Magnetic moments of Rb2LiGdCl6 (Fm-3m)

The starting structure is Materials Project mp-1113979.

Method
VASP relaxed the atoms and the lattice in PBE+U, with PBE PAW potentials (Li_sv, Cl, Rb_sv, Gd), a 520 eV cutoff, Gaussian smearing of 0.05 eV, U = 6 eV on Gd f and 4×4×4 k-points along the computed cell's own vectors. The spins are collinear and spin–orbit coupling is left out, so no moment has an orbital part. An atom's moment is the part within a sphere round it, so the atoms' moments needn't add up to the cell's. In a test, a search of spin orders like the one below ended with antiparallel spins for three in four known antiferromagnets, and with parallel ones for seven in eight ferromagnets.

Computing times, on virtual CPUs of a shared Intel Xeon server
Method | k-points | Work | Runs | Total CPU time
PBE+U (VASP) | 4×4×4 | 1 cell of 10 atoms, relaxed | 6 | 5.9 h
A total includes any relaxation, mostly from another method's geometry, and further runs for band edges, spin states, other properties or references, whose cells and meshes can differ.

The PBE+U formation energy is against the pure elements, each relaxed by the same method. It includes the fitted corrections of Wang et al. (2021) that the Materials Project uses: −0.614 eV for each Cl. In a test on known compounds, such values lay typically 0.05 eV per atom from measured enthalpies, and over 0.18 in one case of ten. It doesn't show whether the crystal is stable against other compounds.

Results
Property | Method and value
Net spin moment of the 10-atom cell | PBE+U gives 7.00 μB
Formation energy | PBE+U gives −2.484 eV/atom
Volume | PBE+U gives 29.18 Å³ per atom

In PBE+U the state given has parallel spins, and a gap at the computed k-points. Its spins started with sizes of 7 μB on Gd. The crystal was first relaxed from a start with parallel spins, and two other patterns of signs were then tried at that geometry. The first state is the one given. The nearest other had antiparallel spins that cancel, and lay within 1 meV per atom of Gd of it, above or below. So small a difference leaves the true order open. The relaxation kept the symmetry of the atoms and their starting spins. Any distortions of under 0.02 Å were then averaged out.

Structure
The crystal is cubic, Fm-3m (No. 225), with a = 10.528 Å. These and the sites are of the conventional cell, and the computed one has 10 atoms.

Element | Site | Position | Spin moment in PBE+U (μB)
Li | 4b | 0, 0, 1/2 | 0.00
Cl | 24e | 0, 0, 0.2535 | −0.01
Rb | 8c | 1/4, 1/4, 1/4 | 0.00
Gd | 4a | 0, 0, 0 | 6.85